Crystal record: TlMgInI2Br4 (C2)

This crystal was derived from TlCdInBr6 (P312) by replacing 33.3% of the Br by I in an ordered pattern, then replacing Cd by Mg.

Method
We optimised the atoms and lattice with plane-wave r2SCAN in our DFT code, keeping the symmetry. For comparison we relaxed it with the hybrid HSE06 (VASP) and PBEsol (our DFT code).

Computing times, on virtual CPUs of a shared AMD EPYC server
Method | k-points | One run
r2SCAN (our DFT code) | 4×4×3 | 68 s on 1 CPU
PBEsol (our DFT code) | 4×4×3 | 32 s on 1 CPU
TM (VASP) | 4×4×3 | not given
DD-PBE0+SOC (our DFT code) | 2×2×2 | 1.9 min on 2 CPUs
HSE06 (VASP) | 3×3×2 | not given
One run is the wall time to compute the 9-atom cell from scratch, at fixed geometry with those k-points, plus any analysis of its bands, orbitals and charges, which differs between methods. One run of DD-PBE0+SOC (our DFT code) leaves out the run for its permittivity. Semilocal runs correct the energies, forces and stresses of HSE06 (VASP) for a coarse k-mesh, and a single run's time leaves them out.

Spin-orbit coupling is left out of the properties listed below, though the crystal holds I and Tl. The formation energy's elemental references include the Br2 molecule and the I2 molecule. The HSE06 k-mesh is coarse, which can put its gap about 0.05 eV off.

Structure
data_TlMgInI2Br4
_symmetry_space_group_name_H-M 'C2'
_symmetry_Int_Tables_number 5
_cell_length_a 7.179
_cell_length_b 12.242
_cell_length_c 7.447
_cell_angle_alpha 90
_cell_angle_beta 93.07
_cell_angle_gamma 90
loop_
_atom_site_label
_atom_site_fract_x
_atom_site_fract_y
_atom_site_fract_z
Br1 0.1487 0.4961 0.7027
I1 0.3 0.3149 0.2564
Br2 0.2025 0.1797 0.6972
Mg1 0 0.657 0.5
In1 0 0.33 0.5
Tl1 0 0.0316 0

Stability
At 0 K, r2SCAN finds no imaginary vibration at the zone centre, though the machine-learned potential PET-OMAD-S+D3(BJ) finds a vibration that is very soft or unstable.

Properties
Property | Method and value
Band gap (eV) | r2SCAN gives 2.56, HSE06 gives 3.20, PBEsol gives 2.00
Formation energy (eV/atom) | r2SCAN gives −1.239, HSE06 gives −1.125, PBEsol gives −1.085
Volume per atom (Å³) | r2SCAN gives 36.30, HSE06 gives 37.13, PBEsol gives 34.95
Bulk modulus (GPa) | PBEsol gives 18

In r2SCAN the gap is nearly direct; the valence edge is mainly Br p, I p and Tl s; the conduction edge is mainly In s and Br p. Local-orbital rev-vdW-DF2 in the program CP2K has no result, as it failed a test of convergence.